Relaxed structures: ZnSe

In ZnSe, a fraction x of the Se atoms was replaced by S. Every composition used one cell of 8 atoms with 4 of these sites, and the atoms and the lattice relaxed.

Zn4Se3S (Cm), relaxed in PBEsol (VASP):
{"group": "Cm", "cell": {"a": 14.6, "b": 3.931, "c": 6.808, "beta": 117.79}, "sites": [["S", "2a", 0.3123, 0.5, 0.4786], ["Se", "2a", 0.0611, 0.5, 0.8931], ["Se", "2a", 0.0654, 0, 0.3994], ["Se", "2a", 0.3123, 0, 0.9797], ["Zn", "2a", 0.2506, 0.5, 0.0935], ["Zn", "2a", 0.2548, 0, 0.5793], ["Zn", "2a", 0.4936, 0.5, 0.6588], ["Zn", "2a", 0.4999, 0, 0.1676]]}

ZnS (Cmc21), relaxed in PBEsol (VASP):
{"group": "Cmc2_1", "cell": {"a": 3.785, "b": 6.553, "c": 6.21}, "sites": [["S", "4a", 0, 0.1667, 0.3746], ["Zn", "4a", 0, 0.1667, 0.0004]]}
